Relaxed structures: CdHgZnSe3

Films of CdHgZnSe3 with (11-20) faces were cut to different thicknesses. Each has the bulk's composition, and bare surfaces. Indices refer to the conventional cell of the ordered crystal (P3m1). The in-plane lattice was held at the bulk's, and all atoms relaxed.

The (11-20) surface of CdHgZnSe3 (P3m1), 4.3 Å film, relaxed in PBE (VASP):
12
Lattice="10.5582 0 0 0 7.4275 0 0 0 15.144" pbc="T T F"
Se 1.146 1.354 6.222
Se 8.062 3.908 6.206
Se 4.386 6.414 6.493
Zn 3.342 1.076 7.225
Hg 10.503 3.533 7.168
Cd 6.875 5.997 7.282
Cd 6.875 2.283 7.862
Zn 3.342 4.79 7.919
Hg 10.503 7.247 7.976
Se 4.386 2.7 8.651
Se 8.062 0.194 8.938
Se 1.146 5.068 8.922

The (11-20) surface of CdHgZnSe3 (P3m1), 6.4 Å film, relaxed in PBE (VASP):
18
Lattice="10.5582 0 0 0 7.4275 0 0 0 17.2881" pbc="T T F"
Se 1.111 1.213 6.25
Se 7.86 3.717 6.27
Se 4.271 6.282 6.517
Hg 10.403 3.451 6.823
Cd 6.852 6.043 6.923
Zn 3.392 1.058 7.053
Hg 0.364 0.206 8.644
Se 8.12 0.171 8.644
Se 4.362 2.665 8.644
Cd 7.102 2.667 8.644
Se 1.08 5.015 8.644
Zn 3.578 5.168 8.644
Zn 3.392 1.058 10.235
Cd 6.852 6.043 10.365
Hg 10.403 3.451 10.465
Se 4.271 6.282 10.772
Se 1.111 1.213 11.038
Se 7.86 3.717 11.018

The (11-20) surface of CdHgZnSe3 (P3m1), 8.6 Å film, relaxed in PBE (VASP):
24
Lattice="10.5582 0 0 0 7.4275 0 0 0 19.4321" pbc="T T F"
Se 1.156 1.3 6.158
Se 7.915 3.739 6.195
Se 4.245 6.279 6.549
Hg 10.422 3.477 6.954
Cd 6.797 5.954 7.052
Zn 3.353 1.037 7.174
Hg 0.159 0.009 8.233
Cd 7.054 2.579 8.426
Zn 3.533 5.065 8.565
Se 8.033 0.103 8.738
Se 4.346 2.615 8.746
Se 1.057 4.981 8.785
Se 1.057 1.268 10.647
Se 8.033 3.817 10.694
Se 4.346 6.328 10.686
Zn 3.533 1.351 10.867
Cd 7.054 6.293 11.006
Hg 0.159 3.723 11.199
Zn 3.353 4.751 12.258
Cd 6.797 2.24 12.38
Hg 10.422 7.191 12.478
Se 4.245 2.566 12.883
Se 7.915 0.025 13.237
Se 1.156 5.013 13.274
